Relaxed structures: BN

Hydrostatic pressure was applied to BN. The atoms and the lattice relaxed at each pressure.

BN (R3m), relaxed in r2SCAN+rVV10 (VASP):
{"group": "R3m", "cell": {"a": 2.502, "c": 9.681}, "sites": [["B", "3a", 0, 0, 0.0006], ["N", "3a", 0, 0, 0.6675]]}

BN (R3m), at 1.5 GPa, relaxed in rev-vdW-DF2 (VASP):
{"group": "R3m", "cell": {"a": 2.507, "c": 9.385}, "sites": [["B", "3a", 0, 0, 0.9999], ["N", "3a", 0, 0, 0.3326]]}

BN (R3m), at 3 GPa, relaxed in rev-vdW-DF2 (VASP):
{"group": "R3m", "cell": {"a": 2.504, "c": 9.152}, "sites": [["B", "3a", 0, 0, 0.0003], ["N", "3a", 0, 0, 0.6678]]}

BN (R3m), at 4.5 GPa, relaxed in rev-vdW-DF2 (VASP):
{"group": "R3m", "cell": {"a": 2.501, "c": 8.967}, "sites": [["B", "3a", 0, 0, 0.0002], ["N", "3a", 0, 0, 0.6679]]}
